Relaxed structures: YSb4Te7

In YSb4Te7, one Sb atom in 12 (6-fold site) was replaced by Si, Mn or Nb. All runs used one cell of 36 atoms, in which the atoms and the lattice relaxed.

YSb4Te7 (P-3m1), relaxed in rVV10 (our DFT code):
{"group": "P-3m1", "cell": {"a": 4.461, "c": 23.879}, "sites": [["Sb", "2d", "1/3", "2/3", 0.5817], ["Sb", "2d", "1/3", "2/3", 0.8279], ["Te", "1b", 0, 0, 0.5], ["Te", "2c", 0, 0, 0.2375], ["Te", "2d", "1/3", "2/3", 0.074], ["Te", "2d", "1/3", "2/3", 0.3479], ["Y", "1a", 0, 0, 0]]}

YSb4Te7 (P-3m1), relaxed in vdW-DF3-opt2 (Quantum ESPRESSO):
{"group": "P-3m1", "cell": {"a": 4.382, "c": 23.495}, "sites": [["Sb", "2d", "1/3", "2/3", 0.5814], ["Sb", "2d", "1/3", "2/3", 0.8279], ["Te", "1b", 0, 0, 0.5], ["Te", "2c", 0, 0, 0.2393], ["Te", "2d", "1/3", "2/3", 0.0754], ["Te", "2d", "1/3", "2/3", 0.347], ["Y", "1a", 0, 0, 0]]}

Si substituting for Sb (6-fold site) in YSb4Te7 (P-3m1), 1 in 12, relaxed in rVV10 (our DFT code):
{"group": "P31m", "cell": {"a": 7.64, "c": 24.035}, "sites": [["Sb", "1a", 0, 0, 0.1743], ["Sb", "2b", "1/3", "2/3", 0.1729], ["Sb", "2b", "1/3", "2/3", 0.4181], ["Sb", "3c", 0, 0.334, 0.8276], ["Sb", "3c", 0, 0.3369, 0.5788], ["Si", "1a", 0, 0, 0.4149], ["Te", "1a", 0, 0, 0.6507], ["Te", "1a", 0, 0, 0.926], ["Te", "2b", "1/3", "2/3", 0.6515], ["Te", "2b", "1/3", "2/3", 0.926], ["Te", "3c", 0, 0.3146, 0.3506], ["Te", "3c", 0, 0.3329, 0.0753], ["Te", "3c", 0, 0.6639, 0.24], ["Te", "3c", 0, 0.6667, 0.7609], ["Te", "3c", 0, 0.6719, 0.4986], ["Y", "3c", 0, 0.6666, 0.0006]]}

Mn substituting for Sb (6-fold site) in YSb4Te7 (P-3m1), 1 in 12, spin-polarized, relaxed in rVV10 (our DFT code):
{"group": "P31m", "cell": {"a": 7.628, "c": 24.051}, "sites": [["Mn", "1a", 0, 0, 0.4209], ["Sb", "1a", 0, 0, 0.1745], ["Sb", "2b", "1/3", "2/3", 0.1738], ["Sb", "2b", "1/3", "2/3", 0.4156], ["Sb", "3c", 0, 0.3346, 0.8279], ["Sb", "3c", 0, 0.3362, 0.5777], ["Te", "1a", 0, 0, 0.6491], ["Te", "1a", 0, 0, 0.926], ["Te", "2b", "1/3", "2/3", 0.6502], ["Te", "2b", "1/3", "2/3", 0.9262], ["Te", "3c", 0, 0.3125, 0.3526], ["Te", "3c", 0, 0.3327, 0.0757], ["Te", "3c", 0, 0.665, 0.2408], ["Te", "3c", 0, 0.6658, 0.7613], ["Te", "3c", 0, 0.6842, 0.4957], ["Y", "3c", 0, 0.6664, 0.0009]]}

Mn substituting for Sb (6-fold site) in YSb4Te7 (P-3m1), 1 in 12, spin-polarized, relaxed in HSE06+D3(BJ) (our DFT code):
{"group": "P31m", "cell": {"a": 7.307, "c": 23.309}, "sites": [["Mn", "1a", 0, 0, 0.4212], ["Sb", "1a", 0, 0, 0.1722], ["Sb", "2b", "1/3", "2/3", 0.1722], ["Sb", "2b", "1/3", "2/3", 0.416], ["Sb", "3c", 0, 0.3344, 0.8291], ["Sb", "3c", 0, 0.335, 0.5785], ["Te", "1a", 0, 0, 0.651], ["Te", "1a", 0, 0, 0.9226], ["Te", "2b", "1/3", "2/3", 0.6518], ["Te", "2b", "1/3", "2/3", 0.9227], ["Te", "3c", 0, 0.3209, 0.3504], ["Te", "3c", 0, 0.3328, 0.0785], ["Te", "3c", 0, 0.6666, 0.7607], ["Te", "3c", 0, 0.6666, 0.2408], ["Te", "3c", 0, 0.6787, 0.4973], ["Y", "3c", 0, 0.6663, 0.0006]]}

Nb substituting for Sb (6-fold site) in YSb4Te7 (P-3m1), 1 in 12, relaxed in rVV10 (our DFT code):
{"group": "P31m", "cell": {"a": 7.69, "c": 23.858}, "sites": [["Nb", "1a", 0, 0, 0.4214], ["Sb", "1a", 0, 0, 0.1755], ["Sb", "2b", "1/3", "2/3", 0.1734], ["Sb", "2b", "1/3", "2/3", 0.4167], ["Sb", "3c", 0, 0.3321, 0.5791], ["Sb", "3c", 0, 0.335, 0.8276], ["Te", "1a", 0, 0, 0.6484], ["Te", "1a", 0, 0, 0.9259], ["Te", "2b", "1/3", "2/3", 0.6493], ["Te", "2b", "1/3", "2/3", 0.9263], ["Te", "3c", 0, 0.3038, 0.3555], ["Te", "3c", 0, 0.3328, 0.0755], ["Te", "3c", 0, 0.6637, 0.2394], ["Te", "3c", 0, 0.6647, 0.7616], ["Te", "3c", 0, 0.6881, 0.493], ["Y", "3c", 0, 0.6665, 0.0008]]}

Nb substituting for Sb (6-fold site) in YSb4Te7 (P-3m1), 1 in 12, relaxed in vdW-DF3-opt2 (Quantum ESPRESSO):
{"group": "P31m", "cell": {"a": 7.54, "c": 23.506}, "sites": [["Nb", "1a", 0, 0, 0.422], ["Sb", "1a", 0, 0, 0.1752], ["Sb", "2b", "1/3", "2/3", 0.173], ["Sb", "2b", "1/3", "2/3", 0.417], ["Sb", "3c", 0, 0.3341, 0.5782], ["Sb", "3c", 0, 0.3354, 0.8275], ["Te", "1a", 0, 0, 0.6486], ["Te", "1a", 0, 0, 0.9244], ["Te", "2b", "1/3", "2/3", 0.651], ["Te", "2b", "1/3", "2/3", 0.9251], ["Te", "3c", 0, 0.3035, 0.3551], ["Te", "3c", 0, 0.3326, 0.077], ["Te", "3c", 0, 0.6636, 0.2412], ["Te", "3c", 0, 0.6653, 0.7594], ["Te", "3c", 0, 0.686, 0.4933], ["Y", "3c", 0, 0.6664, 0.0008]]}

Nb substituting for Sb (6-fold site) in YSb4Te7 (P-3m1), 1 in 12, relaxed in HSE06+D3(BJ) (our DFT code):
{"group": "P31m", "cell": {"a": 7.334, "c": 23.031}, "sites": [["Nb", "1a", 0, 0, 0.4232], ["Sb", "1a", 0, 0, 0.1761], ["Sb", "2b", "1/3", "2/3", 0.1738], ["Sb", "2b", "1/3", "2/3", 0.4157], ["Sb", "3c", 0, 0.3354, 0.5767], ["Sb", "3c", 0, 0.3357, 0.8278], ["Te", "1a", 0, 0, 0.6477], ["Te", "1a", 0, 0, 0.9223], ["Te", "2b", "1/3", "2/3", 0.6507], ["Te", "2b", "1/3", "2/3", 0.923], ["Te", "3c", 0, 0.3041, 0.3541], ["Te", "3c", 0, 0.3327, 0.0799], ["Te", "3c", 0, 0.6635, 0.2433], ["Te", "3c", 0, 0.6666, 0.7589], ["Te", "3c", 0, 0.6819, 0.4928], ["Y", "3c", 0, 0.6664, 0.0013]]}
